Relaxed structures: AuCu

Biaxial strain was applied to AuCu in the (001) plane. Positive strain is tensile. The atoms and the rest of the lattice relaxed, so that the only stress is the imposed one.

AuCu (P4/mmm), relaxed in PBEsol+D3(BJ) (VASP):
{"group": "P4/mmm", "cell": {"a": 2.807, "c": 3.474}, "sites": [["Au", "1a", 0, 0, 0], ["Cu", "1d", 0.5, 0.5, 0.5]]}

AuCu (P4/mmm), +0.5% biaxial strain in the (001) plane, relaxed in PBEsol (our DFT code):
{"group": "P4/mmm", "cell": {"a": 2.855, "c": 3.494}, "sites": [["Au", "1a", 0, 0, 0], ["Cu", "1d", 0.5, 0.5, 0.5]]}

AuCu (P4/mmm), +0.5% biaxial strain in the (001) plane, relaxed in PBEsol+D3(BJ) (VASP):
{"group": "P4/mmm", "cell": {"a": 2.821, "c": 3.449}, "sites": [["Au", "1a", 0, 0, 0], ["Cu", "1d", 0.5, 0.5, 0.5]]}

AuCu (P4/mmm), +1% biaxial strain in the (001) plane, relaxed in PBEsol (our DFT code):
{"group": "P4/mmm", "cell": {"a": 2.869, "c": 3.466}, "sites": [["Au", "1a", 0, 0, 0], ["Cu", "1d", 0.5, 0.5, 0.5]]}

AuCu (P4/mmm), +1% biaxial strain in the (001) plane, relaxed in PBEsol+D3(BJ) (VASP):
{"group": "P4/mmm", "cell": {"a": 2.835, "c": 3.419}, "sites": [["Au", "1a", 0, 0, 0], ["Cu", "1d", 0.5, 0.5, 0.5]]}

AuCu (P4/mmm), +1.5% biaxial strain in the (001) plane, relaxed in PBEsol (our DFT code):
{"group": "P4/mmm", "cell": {"a": 2.883, "c": 3.434}, "sites": [["Au", "1a", 0, 0, 0], ["Cu", "1d", 0.5, 0.5, 0.5]]}

AuCu (P4/mmm), +1.5% biaxial strain in the (001) plane, relaxed in PBEsol+D3(BJ) (VASP):
{"group": "P4/mmm", "cell": {"a": 2.849, "c": 3.382}, "sites": [["Au", "1a", 0, 0, 0], ["Cu", "1d", 0.5, 0.5, 0.5]]}

AuCu (P4/mmm), +1.5% biaxial strain in the (001) plane, other dimensions held, relaxed in PBEsol (our DFT code):
{"group": "P4/mmm", "cell": {"a": 2.883, "c": 3.522}, "sites": [["Au", "1a", 0, 0, 0], ["Cu", "1d", 0.5, 0.5, 0.5]]}

AuCu (P4/mmm), +1.5% biaxial strain in the (001) plane, other dimensions held, relaxed in PBEsol+D3(BJ) (VASP):
{"group": "P4/mmm", "cell": {"a": 2.849, "c": 3.475}, "sites": [["Au", "1a", 0, 0, 0], ["Cu", "1d", 0.5, 0.5, 0.5]]}
